Relaxed structures: GaSF

Hydrostatic pressure was applied to GaSF. The atoms and the lattice relaxed at each pressure.

GaSF (P3m1), relaxed in LDA (VASP):
{"group": "P3m1", "cell": {"a": 3.604, "c": 4.817}, "sites": [["F", "1a", 0, 0, 0.6404], ["Ga", "1a", 0, 0, 0.0069], ["S", "1b", "1/3", "2/3", 0.1966]]}

GaSF (P3m1), relaxed in vdW-DF2 (SIESTA):
{"group": "P3m1", "cell": {"a": 3.773, "c": 5.107}, "sites": [["F", "1a", 0, 0, 0.6463], ["Ga", "1a", 0, 0, 0.0034], ["S", "1b", "1/3", "2/3", 0.1942]]}

GaSF (P3m1), at 0.5 GPa, relaxed in HSE06+D3 (VASP) (doubtful: two programs disagree under rVV10):
{"group": "P3m1", "cell": {"a": 3.635, "c": 5.036}, "sites": [["F", "1a", 0, 0, 0.6549], ["Ga", "1a", 0, 0, 0.0042], ["S", "1b", "1/3", "2/3", 0.1848]]}

GaSF (P3m1), at 0.5 GPa, relaxed in rVV10 (our DFT code) (doubtful: two programs disagree under rVV10):
{"group": "P3m1", "cell": {"a": 3.683, "c": 4.953}, "sites": [["F", "1a", 0, 0, 0.6435], ["Ga", "1a", 0, 0, 0.006], ["S", "1b", "1/3", "2/3", 0.1944]]}

GaSF (P3m1), at 0.5 GPa, relaxed in r2SCAN+D3(BJ) (our DFT code) (doubtful: two programs disagree under rVV10):
{"group": "P3m1", "cell": {"a": 3.628, "c": 4.965}, "sites": [["F", "1a", 0, 0, 0.6509], ["Ga", "1a", 0, 0, 0.0048], ["S", "1b", "1/3", "2/3", 0.1883]]}

GaSF (P3m1), at 0.5 GPa, relaxed in LDA (VASP):
{"group": "P3m1", "cell": {"a": 3.597, "c": 4.782}, "sites": [["F", "1a", 0, 0, 0.6382], ["Ga", "1a", 0, 0, 0.0074], ["S", "1b", "1/3", "2/3", 0.1984]]}

GaSF (P3m1), at 0.5 GPa, relaxed in vdW-DF2 (SIESTA):
{"group": "P3m1", "cell": {"a": 3.762, "c": 5.057}, "sites": [["F", "1a", 0, 0, 0.6434], ["Ga", "1a", 0, 0, 0.0041], ["S", "1b", "1/3", "2/3", 0.1963]]}

GaSF (P3m1), at 1 GPa, relaxed in HSE06+D3 (VASP) (doubtful: two programs disagree under rVV10):
{"group": "P3m1", "cell": {"a": 3.628, "c": 4.983}, "sites": [["F", "1a", 0, 0, 0.6518], ["Ga", "1a", 0, 0, 0.0049], ["S", "1b", "1/3", "2/3", 0.1871]]}

GaSF (P3m1), at 1 GPa, relaxed in rVV10 (our DFT code) (doubtful: two programs disagree under rVV10):
{"group": "P3m1", "cell": {"a": 3.674, "c": 4.916}, "sites": [["F", "1a", 0, 0, 0.6413], ["Ga", "1a", 0, 0, 0.0065], ["S", "1b", "1/3", "2/3", 0.1962]]}

GaSF (P3m1), at 1 GPa, relaxed in r2SCAN+D3(BJ) (our DFT code) (doubtful: two programs disagree under rVV10):
{"group": "P3m1", "cell": {"a": 3.62, "c": 4.923}, "sites": [["F", "1a", 0, 0, 0.6484], ["Ga", "1a", 0, 0, 0.0053], ["S", "1b", "1/3", "2/3", 0.1902]]}

GaSF (P3m1), at 1 GPa, relaxed in LDA (VASP):
{"group": "P3m1", "cell": {"a": 3.59, "c": 4.753}, "sites": [["F", "1a", 0, 0, 0.6363], ["Ga", "1a", 0, 0, 0.0077], ["S", "1b", "1/3", "2/3", 0.1998]]}

GaSF (P3m1), at 1 GPa, relaxed in vdW-DF2 (SIESTA):
{"group": "P3m1", "cell": {"a": 3.751, "c": 5.02}, "sites": [["F", "1a", 0, 0, 0.6414], ["Ga", "1a", 0, 0, 0.0046], ["S", "1b", "1/3", "2/3", 0.1979]]}

GaSF (P3m1), at 2 GPa, relaxed in HSE06+D3 (VASP) (doubtful: two programs disagree under rVV10):
{"group": "P3m1", "cell": {"a": 3.613, "c": 4.899}, "sites": [["F", "1a", 0, 0, 0.6469], ["Ga", "1a", 0, 0, 0.0061], ["S", "1b", "1/3", "2/3", 0.1909]]}

GaSF (P3m1), at 2 GPa, relaxed in rVV10 (our DFT code) (doubtful: two programs disagree under rVV10):
{"group": "P3m1", "cell": {"a": 3.658, "c": 4.855}, "sites": [["F", "1a", 0, 0, 0.6376], ["Ga", "1a", 0, 0, 0.0072], ["S", "1b", "1/3", "2/3", 0.1991]]}

GaSF (P3m1), at 2 GPa, relaxed in r2SCAN+D3(BJ) (our DFT code) (doubtful: two programs disagree under rVV10):
{"group": "P3m1", "cell": {"a": 3.606, "c": 4.855}, "sites": [["F", "1a", 0, 0, 0.6443], ["Ga", "1a", 0, 0, 0.0062], ["S", "1b", "1/3", "2/3", 0.1934]]}

GaSF (P3m1), at 2 GPa, relaxed in LDA (VASP):
{"group": "P3m1", "cell": {"a": 3.576, "c": 4.704}, "sites": [["F", "1a", 0, 0, 0.6332], ["Ga", "1a", 0, 0, 0.0084], ["S", "1b", "1/3", "2/3", 0.2024]]}

GaSF (P3m1), at 2 GPa, relaxed in vdW-DF2 (SIESTA):
{"group": "P3m1", "cell": {"a": 3.733, "c": 4.95}, "sites": [["F", "1a", 0, 0, 0.6374], ["Ga", "1a", 0, 0, 0.0056], ["S", "1b", "1/3", "2/3", 0.2009]]}
